NbMoCuAl5 (Pmm2)

This crystal was modelled from NbMoPtAl5 (Pmm2; itself made from NbMoAl6 by substitution) by replacing Pt by Cu.

Method
The geometry is from r2SCAN (our DFT code, 500 eV cutoff) under symmetry constraints. Values from PBEsol (our DFT code) follow a separate relaxation.

Computing times, on virtual CPUs of a shared AMD EPYC server
Method | k-points | One run
r2SCAN (our DFT code) | 10×9×4 | 68 s on 1 CPU
PBEsol (our DFT code) | 10×9×4 | 46 s on 1 CPU
TPSS (VASP) | 10×9×4 | not given
HSE06 (our DFT code) | 8×7×3 | 79 s on 2 CPUs
One run is the wall time to compute the 8-atom cell from scratch, at fixed geometry with those k-points, plus any analysis of its bands, orbitals and charges, which differs between methods.

The resistivity is only the part that phonons cause in a perfect, ordered crystal, by the Boltzmann equation with harmonic phonons and no thermal expansion. In tests, half of 74 compounds measured 1.1 to 2 times r2SCAN's value, or 1.2 to 2.1 times PBEsol's, in part from their defects. A quarter measured more, carbides often several times as much, and a few about a third less than was computed. The mean over directions is the inverse of the mean conductivity, and is near a polycrystal's value.

Structure
{"space_group": "Pmm2 (No. 25)", "abc_angstrom": [3.684, 3.765, 8.612], "angles": [90, 90, 90], "sites": [["Al", "1d", 0.5, 0.5, 0.0237], ["Al", "1a", 0, 0, 0.4768], ["Al", "1c", 0.5, 0, 0.7542], ["Al", "1c", 0.5, 0, 0.2457], ["Al", "1b", 0, 0.5, 0.7559], ["Nb", "1d", 0.5, 0.5, 0.5052], ["Mo", "1a", 0, 0, 0.9923], ["Cu", "1b", 0, 0.5, 0.2462]]}

Properties
Formation energy (eV/atom): r2SCAN gives −0.355, PBEsol gives −0.314
Volume per atom (Å³): r2SCAN gives 14.93, PBEsol gives 14.81
Resistivity from phonons at 300 K (mean over directions), in μΩ cm: r2SCAN gives 34.8, PBEsol gives 36.8
Bulk modulus (GPa): PBEsol gives 144

It has no band gap in r2SCAN, and the states at the Fermi level are mainly Nb d and Mo d. It has none in HSE06 either.

Stability
At 0 K, r2SCAN finds no imaginary vibration in a supercell of 256 atoms.